Relaxed structures: Ti2NbRuAl4

In Ti2NbRuAl4, one Nb atom in 4 was replaced by Ta or W. All runs used one cell of 32 atoms, in which the atoms and the lattice relaxed.

Ta substituting for Nb in Ti2NbRuAl4 (Pmmm), 1 in 4, relaxed in r2SCAN:
{"group": "Fmmm", "cell": {"a": 7.945, "b": 15.77, "c": 15.801}, "sites": [["Al", "8c", 0, 0.25, 0.25], ["Al", "8i", 0, 0, 0.2497], ["Al", "16m", 0, 0.1249, 0.3678], ["Al", "16m", 0, 0.1249, 0.1327], ["Al", "16o", 0.2489, 0.1249, 0.5], ["Nb", "4a", 0, 0, 0], ["Nb", "8h", 0, 0.2491, 0], ["Ru", "16k", 0.25, 0.1251, 0.25], ["Ta", "4b", 0, 0, 0.5], ["Ti", "16j", 0.25, 0.25, 0.1335], ["Ti", "16n", 0.2495, 0, 0.3669]]}

Ta substituting for Nb in Ti2NbRuAl4 (Pmmm), 1 in 4, relaxed in PBEsol:
{"group": "Fmmm", "cell": {"a": 7.906, "b": 15.689, "c": 15.731}, "sites": [["Al", "8c", 0, 0.25, 0.25], ["Al", "8h", 0, 0.2498, 0], ["Al", "16m", 0, 0.132, 0.3751], ["Al", "16m", 0, 0.1324, 0.125], ["Al", "16n", 0.2491, 0, 0.375], ["Nb", "4a", 0, 0, 0], ["Nb", "8i", 0, 0, 0.2491], ["Ru", "16j", 0.25, 0.25, 0.1251], ["Ta", "4b", 0, 0, 0.5], ["Ti", "16k", 0.25, 0.133, 0.25], ["Ti", "16o", 0.2496, 0.1327, 0.5]]}

W substituting for Nb in Ti2NbRuAl4 (Pmmm), 1 in 4, relaxed in r2SCAN:
{"group": "Fmmm", "cell": {"a": 7.903, "b": 15.716, "c": 15.827}, "sites": [["Al", "8c", 0, 0.25, 0.25], ["Al", "8h", 0, 0.2486, 0.5], ["Al", "16m", 0, 0.1311, 0.1249], ["Al", "16m", 0, 0.1331, 0.3755], ["Al", "16n", 0.242, 0, 0.1243], ["Nb", "4b", 0, 0, 0.5], ["Nb", "8i", 0, 0, 0.2555], ["Ru", "16j", 0.25, 0.25, 0.1244], ["Ti", "16k", 0.25, 0.1325, 0.25], ["Ti", "16o", 0.245, 0.1317, 0], ["W", "4a", 0, 0, 0]]}

W substituting for Nb in Ti2NbRuAl4 (Pmmm), 1 in 4, relaxed in PBEsol:
{"group": "Fmmm", "cell": {"a": 7.86, "b": 15.617, "c": 15.789}, "sites": [["Al", "8c", 0, 0.25, 0.25], ["Al", "8h", 0, 0.2486, 0.5], ["Al", "16m", 0, 0.1309, 0.125], ["Al", "16m", 0, 0.1329, 0.3756], ["Al", "16n", 0.2417, 0, 0.1244], ["Nb", "4b", 0, 0, 0.5], ["Nb", "8i", 0, 0, 0.2562], ["Ru", "16j", 0.25, 0.25, 0.1245], ["Ti", "16k", 0.25, 0.132, 0.25], ["Ti", "16o", 0.2449, 0.1312, 0], ["W", "4a", 0, 0, 0]]}
